Relaxed structures: CoNiSi4

One point defect at a time was put into CoNiSi4: Si vacancy; Ni vacancy. The perfect cell has 24 atoms. Its lattice was held, and the atoms relaxed.

A neutral Si vacancy in CoNiSi4 (P4/mmm), 24-atom cell, relaxed in PBE (VASP):
23
Lattice="3.8121 3.8121 5.3648 -3.8121 3.8121 -5.3648 -3.8121 -3.8121 5.3648" pbc="T T T"
Ni -3.811 3.812 -5.363
Si -3.79 1.919 -1.368
Ni -3.814 0 0.002
Ni -3.797 3.812 0.001
Ni -0.015 3.812 0.001
Si -5.718 0 1.394
Si -1.906 0 1.382
Si -3.795 1.903 1.359
Si -0.017 1.903 1.359
Si -1.906 3.812 1.367
Si -0.017 5.721 1.359
Co -1.906 -1.903 2.699
Co -1.906 1.903 2.699
Si -3.835 -1.893 3.997
Si -1.906 0 4.012
Si -3.835 1.893 3.997
Si 0.022 1.893 3.997
Si -1.906 3.812 4.011
Si 1.906 3.812 4.01
Si -1.906 0 6.716
Si 0.017 1.909 6.723
Co -1.906 -1.867 8.011
Co -1.906 1.867 8.011

A neutral Ni vacancy in CoNiSi4 (P4/mmm), 24-atom cell, relaxed in PBE (VASP):
{"group": "Fmm2", "cell": {"a": 10.73, "b": 10.782, "c": 10.782}, "sites": [["Co", "8b", 0.25, 0.25, 0.4958], ["Co", "8d", 0.2332, 0, 0.24], ["Ni", "4a", 0, 0, 0.4998], ["Ni", "8c", 0, 0.2336, 0.7537], ["Si", "16e", 0.1161, 0.1294, 0.1181], ["Si", "16e", 0.1222, 0.1282, 0.3713], ["Si", "16e", 0.1322, 0.122, 0.6227], ["Si", "16e", 0.1323, 0.1154, 0.8736]]}
